Relaxed structures: KMgAs

One point defect at a time was put into strained KMgAs: Mg vacancy; K vacancy. The perfect cell has 24 atoms. Its lattice was held, and the atoms relaxed.

KMgAs (Pmmn), under -3% of biaxial strain in the (100) plane (on the ordered crystal's own axes), relaxed in PBE (VASP):
{"group": "Pmmn", "origin": 2, "cell": {"a": 4.44, "b": 4.632, "c": 7.632}, "sites": [["As", "2b", 0.25, 0.75, 0.1956], ["K", "2b", 0.25, 0.75, 0.6408], ["Mg", "2a", 0.25, 0.25, 0.001]]}

A neutral Mg vacancy in KMgAs (Pmmn), under -3% of biaxial strain in the (100) plane (on the ordered crystal's own axes), 24-atom cell, spin-polarized, relaxed in PBE (VASP):
{"group": "Fmm2", "cell": {"a": 9.264, "b": 17.759, "c": 15.265}, "sites": [["As", "8b", 0.25, 0.25, 0.0975], ["As", "8c", 0, 0.1248, 0.3994], ["As", "8c", 0, 0.1262, 0.9052], ["As", "8d", 0.2354, 0, 0.6001], ["K", "8b", 0.25, 0.25, 0.3193], ["K", "8c", 0, 0.1159, 0.1715], ["K", "8c", 0, 0.1282, 0.6817], ["K", "8d", 0.2371, 0, 0.8254], ["Mg", "4a", 0, 0, 0.4998], ["Mg", "8c", 0, 0.2487, 0.5016], ["Mg", "16e", 0.2478, 0.1233, 0.9991]]}

A neutral K vacancy in KMgAs (Pmmn), under -3% of biaxial strain in the (100) plane (on the ordered crystal's own axes), 24-atom cell, spin-polarized, relaxed in PBE (VASP):
{"group": "Fmm2", "cell": {"a": 9.264, "b": 17.759, "c": 15.265}, "sites": [["As", "4a", 0, 0, 0.0279], ["As", "4a", 0, 0, 0.5348], ["As", "8c", 0, 0.2475, 0.0252], ["As", "16e", 0.2481, 0.1276, 0.7224], ["K", "4a", 0, 0, 0.804], ["K", "8c", 0, 0.2499, 0.3061], ["K", "16e", 0.237, 0.118, 0.4405], ["Mg", "8b", 0.25, 0.25, 0.1191], ["Mg", "8c", 0, 0.1232, 0.1311], ["Mg", "8c", 0, 0.127, 0.6276], ["Mg", "8d", 0.2467, 0, 0.1294]]}
